Crystal record: Mo6NiAg (Pm-3)

This crystal was derived from Mo6IrAg (Pm-3; itself made from Mo3Ir by substitution) by replacing Ir by Ni.

We optimised the atoms and lattice with plane-wave r2SCAN in VASP, keeping the symmetry. We then ran LDA (GPAW) on the result. For comparison we relaxed it with PBEsol (VASP) and the machine-learned potential MACE-MPA-0.

Computing times, on virtual CPUs of a shared Intel Xeon server
Method | k-points | One run
r2SCAN (VASP) | 7×7×7 | not given
PBEsol (VASP) | 7×7×7 | not given
LDA (GPAW) | 7×7×7 | 2.1 min on 2 CPUs
LAK (VASP) | 7×7×7 | not given
MACE-MPA-0 | n/a | under 1 s on 1 CPU
One run is the wall time to compute the 8-atom cell from scratch, at fixed geometry with those k-points, plus any analysis of its bands, orbitals and charges, which differs between methods.

In a related crystal, the density of states at E_F still moved on a denser k-mesh. The properties listed below are for a state with no moment on Ni. The density of states is a broadened average over interpolated bands, and can be 20% or more from the value at the Fermi level itself.

{"space_group": "Pm-3 (No. 200)", "abc_angstrom": [4.949, 4.949, 4.949], "angles": [90, 90, 90], "sites": [["Mo", "6g", 0, 0.2583, 0.5], ["Ag", "1a", 0, 0, 0], ["Ni", "1b", 0.5, 0.5, 0.5]]}

Property | Method and value
Formation energy (eV/atom) | r2SCAN gives 0.259, PBEsol gives 0.208, MACE-MPA-0 gives 0.209
Volume per atom (Å³) | r2SCAN gives 15.15, PBEsol gives 14.84, MACE-MPA-0 gives 15.38
Bulk modulus (GPa) | MACE-MPA-0 gives 281
Density of states at E_F (states/eV per atom) | r2SCAN gives 0.85, PBEsol gives 0.91, LDA gives 0.95

It has no band gap in r2SCAN, and the states at the Fermi level are mainly Mo d.

At 0 K, MACE-MPA-0 finds no imaginary vibration in a supercell of 64 atoms. In r2SCAN it is unstable against its elements.